Relaxed structures: InAlNSb

One point defect at a time was put into InAlNSb: Sb-on-Al antisite; Sb vacancy; H interstitial. The perfect cell has 36 atoms. Its lattice was held, and the atoms relaxed.

A neutral Sb-on-Al antisite in InAlNSb (P3m1), 36-atom cell, relaxed in PBE (VASP):
{"group": "R3m", "cell": {"a": 11.824, "c": 19.851}, "sites": [["Al", "3a", 0, 0, 0.4707], ["Al", "3a", 0, 0, 0.8052], ["Al", "18c", 0.0013, 0.3267, 0.4718], ["In", "9b", 0.2204, 0.4409, 0.9248], ["In", "9b", 0.2206, 0.1103, 0.5938], ["In", "9b", 0.2219, 0.4438, 0.5905], ["N", "3a", 0, 0, 0.2287], ["N", "3a", 0, 0, 0.565], ["N", "3a", 0, 0, 0.8999], ["N", "18c", 0.0003, 0.3316, 0.5655], ["Sb", "3a", 0, 0, 0.1223], ["Sb", "9b", 0.2081, 0.4162, 0.7363], ["Sb", "9b", 0.2204, 0.1102, 0.404], ["Sb", "9b", 0.2206, 0.1103, 0.7389]]}

A neutral Sb vacancy in InAlNSb (P3m1), 36-atom cell, relaxed in PBE (VASP):
{"group": "R3m", "cell": {"a": 11.824, "c": 19.851}, "sites": [["Al", "9b", 0.0868, 0.1737, 0.3584], ["Al", "9b", 0.1033, 0.5516, 0.3577], ["Al", "9b", 0.1082, 0.5541, 0.6917], ["In", "3a", 0, 0, 0.1754], ["In", "3a", 0, 0, 0.4891], ["In", "3a", 0, 0, 0.8129], ["In", "18c", 0.0061, 0.3391, 0.1464], ["N", "9b", 0.0884, 0.5442, 0.7836], ["N", "9b", 0.1076, 0.2152, 0.4515], ["N", "9b", 0.1086, 0.5543, 0.4519], ["Sb", "3a", 0, 0, 0.6309], ["Sb", "3a", 0, 0, 0.9603], ["Sb", "18c", 0.0053, 0.3224, 0.2925]]}

A neutral H interstitial in InAlNSb (P3m1), 36-atom cell, relaxed in PBE (VASP):
37
Lattice="5.912 -3.4133 6.6171 0 -6.8265 -6.6171 5.912 3.4133 -6.6171" pbc="T T T"
In 6.248 -3.607 -10.418
Sb 5.908 -3.411 -7.449
Al 5.878 -5.676 -6.151
Al 3.932 -2.27 -6.177
Al 7.854 -2.253 -6.151
Al 2.077 -5.693 -6.142
Al 5.968 1.048 -6.142
Al 9.786 -5.65 -6.047
N 2.202 -5.672 -4.284
N 5.841 -5.716 -4.283
N 3.907 -2.256 -4.307
N 7.871 -2.2 -4.283
N 6.013 0.929 -4.284
N 9.331 -5.387 -4.233
In 5.875 -3.392 -3.763
In 3.996 -6.851 -3.668
In 1.996 -3.421 -3.729
In 3.961 -0.018 -3.729
In 7.932 -0.035 -3.668
In 7.644 -6.857 -3.65
H 10.051 -5.803 -3.62
In 9.76 -3.192 -3.65
Sb 2.025 -3.415 -0.868
Sb 3.97 -0.046 -0.868
Sb 3.938 -6.831 -0.79
Sb 7.841 -6.829 -0.796
Sb 5.928 -3.423 -0.845
Sb 9.835 -3.376 -0.796
Sb 7.885 0.005 -0.79
Al 5.89 -5.669 0.516
Al 3.971 -2.293 0.493
Al 7.855 -2.266 0.516
N 5.894 -5.676 2.384
N 3.95 -2.28 2.362
N 7.863 -2.266 2.384
In 5.913 -3.414 3.019
Sb 5.897 -3.405 5.965
